Relaxed structures: Sr3TaN3

In Sr3TaN3, a fraction x of the Sr atoms was replaced by Ba. Every composition used one cell of 14 atoms with 6 of these sites, and the atoms and the lattice relaxed.

BaSr2TaN3 (Amm2), relaxed in PBEsol (VASP):
{"group": "Amm2", "cell": {"a": 5.621, "b": 9.107, "c": 11.302}, "sites": [["Ba", "4e", 0.5, 0.2031, 0.3882], ["N", "2a", 0, 0, 0.1241], ["N", "2b", 0.5, 0, 0.8725], ["N", "4d", 0, 0.1892, 0.3764], ["N", "4e", 0.5, 0.1935, 0.6279], ["Sr", "2a", 0, 0, 0.8908], ["Sr", "2b", 0.5, 0, 0.1071], ["Sr", "4d", 0, 0.2114, 0.611], ["Ta", "2a", 0, 0, 0.2978], ["Ta", "2b", 0.5, 0, 0.7005]]}

BaSr2TaN3 (Amm2), relaxed in r2SCAN (VASP):
{"group": "Amm2", "cell": {"a": 5.69, "b": 9.193, "c": 11.38}, "sites": [["Ba", "4e", 0.5, 0.2033, 0.3882], ["N", "2a", 0, 0, 0.124], ["N", "2b", 0.5, 0, 0.8727], ["N", "4d", 0, 0.1879, 0.3756], ["N", "4e", 0.5, 0.1918, 0.6286], ["Sr", "2a", 0, 0, 0.8911], ["Sr", "2b", 0.5, 0, 0.1065], ["Sr", "4d", 0, 0.212, 0.6112], ["Ta", "2a", 0, 0, 0.2973], ["Ta", "2b", 0.5, 0, 0.7012]]}

Ba3Sr3Ta2N6 (Pm), relaxed in PBEsol (VASP):
{"group": "Pm", "cell": {"a": 7.24, "b": 5.609, "c": 7.551, "beta": 99.63}, "sites": [["Ba", "1a", 0.8309, 0, 0.5816], ["Ba", "1b", 0.169, 0.5, 0.4197], ["Ba", "1b", 0.6092, 0.5, 0.8003], ["N", "1a", 0.1344, 0, 0.8932], ["N", "1a", 0.2077, 0, 0.4718], ["N", "1a", 0.5772, 0, 0.8234], ["N", "1b", 0.4165, 0.5, 0.1811], ["N", "1b", 0.8024, 0.5, 0.522], ["N", "1b", 0.8663, 0.5, 0.1109], ["Sr", "1a", 0.3873, 0, 0.1919], ["Sr", "1a", 0.8632, 0, 0.0778], ["Sr", "1b", 0.1388, 0.5, 0.927], ["Ta", "1a", 0.3122, 0, 0.7247], ["Ta", "1b", 0.685, 0.5, 0.2746]]}

Ba3Sr3Ta2N6 (Pm), relaxed in r2SCAN (VASP):
{"group": "Pm", "cell": {"a": 7.297, "b": 5.666, "c": 7.659, "beta": 98.98}, "sites": [["Ba", "1a", 0.8328, 0, 0.5792], ["Ba", "1b", 0.1676, 0.5, 0.421], ["Ba", "1b", 0.6111, 0.5, 0.7993], ["N", "1a", 0.1356, 0, 0.8955], ["N", "1a", 0.211, 0, 0.4775], ["N", "1a", 0.5756, 0, 0.8216], ["N", "1b", 0.4184, 0.5, 0.1824], ["N", "1b", 0.7982, 0.5, 0.5166], ["N", "1b", 0.8657, 0.5, 0.1094], ["Sr", "1a", 0.3851, 0, 0.1935], ["Sr", "1a", 0.8587, 0, 0.0712], ["Sr", "1b", 0.1428, 0.5, 0.9331], ["Ta", "1a", 0.3126, 0, 0.7269], ["Ta", "1b", 0.6848, 0.5, 0.2726]]}

Ba5SrTa2N6 (Amm2), unstable to distortion according to a learned potential, relaxed in PBEsol (VASP):
{"group": "Amm2", "cell": {"a": 5.792, "b": 9.27, "c": 11.51}, "sites": [["Ba", "2a", 0, 0, 0.8891], ["Ba", "4d", 0, 0.2043, 0.6117], ["Ba", "4e", 0.5, 0.2042, 0.3887], ["N", "2a", 0, 0, 0.1261], ["N", "2b", 0.5, 0, 0.8721], ["N", "4d", 0, 0.1853, 0.373], ["N", "4e", 0.5, 0.1894, 0.6298], ["Sr", "2b", 0.5, 0, 0.1075], ["Ta", "2a", 0, 0, 0.2961], ["Ta", "2b", 0.5, 0, 0.7027]]}

Ba5SrTa2N6 (Amm2), unstable to distortion according to a learned potential, relaxed in r2SCAN (VASP):
{"group": "Amm2", "cell": {"a": 5.874, "b": 9.378, "c": 11.599}, "sites": [["Ba", "2a", 0, 0, 0.8898], ["Ba", "4d", 0, 0.2048, 0.6117], ["Ba", "4e", 0.5, 0.2045, 0.3885], ["N", "2a", 0, 0, 0.1262], ["N", "2b", 0.5, 0, 0.8725], ["N", "4d", 0, 0.1836, 0.3721], ["N", "4e", 0.5, 0.1873, 0.6304], ["Sr", "2b", 0.5, 0, 0.1069], ["Ta", "2a", 0, 0, 0.2956], ["Ta", "2b", 0.5, 0, 0.7035]]}

Ba3TaN3 (Cmcm), relaxed in HSE06 (VASP):
{"group": "Cmcm", "cell": {"a": 9.419, "b": 11.643, "c": 5.92}, "sites": [["Ba", "4c", 0, 0.1091, 0.75], ["Ba", "8g", 0.2056, 0.3875, 0.75], ["N", "4c", 0, 0.1326, 0.25], ["N", "8g", 0.1842, 0.3743, 0.25], ["Ta", "4c", 0, 0.3003, 0.25]]}

Ba3TaN3 (Cmcm), relaxed in PBEsol (VASP):
{"group": "Cmcm", "cell": {"a": 9.335, "b": 11.572, "c": 5.841}, "sites": [["Ba", "4c", 0, 0.1095, 0.75], ["Ba", "8g", 0.2046, 0.3874, 0.75], ["N", "4c", 0, 0.1324, 0.25], ["N", "8g", 0.1863, 0.3751, 0.25], ["Ta", "4c", 0, 0.3008, 0.25]]}
